Relaxed structures: MoPt

In MoPt, every Mo atom was replaced by Ti or Co. Each began in the structure of MoPt, and the atoms and the lattice relaxed within its symmetry.

TiPt (Pmma), relaxed in PBEsol (VASP):
{"group": "Pmma", "cell": {"a": 4.57, "b": 2.741, "c": 4.82}, "sites": [["Pt", "2f", 0.25, 0.5, 0.6871], ["Ti", "2e", 0.25, 0, 0.1962]]}

TiPt (Pmma), held on the lattice of MoPt, relaxed in PBEsol (VASP):
{"group": "Pmma", "cell": {"a": 4.455, "b": 2.718, "c": 4.913}, "sites": [["Pt", "2f", 0.25, 0.5, 0.6846], ["Ti", "2e", 0.25, 0, 0.1937]]}
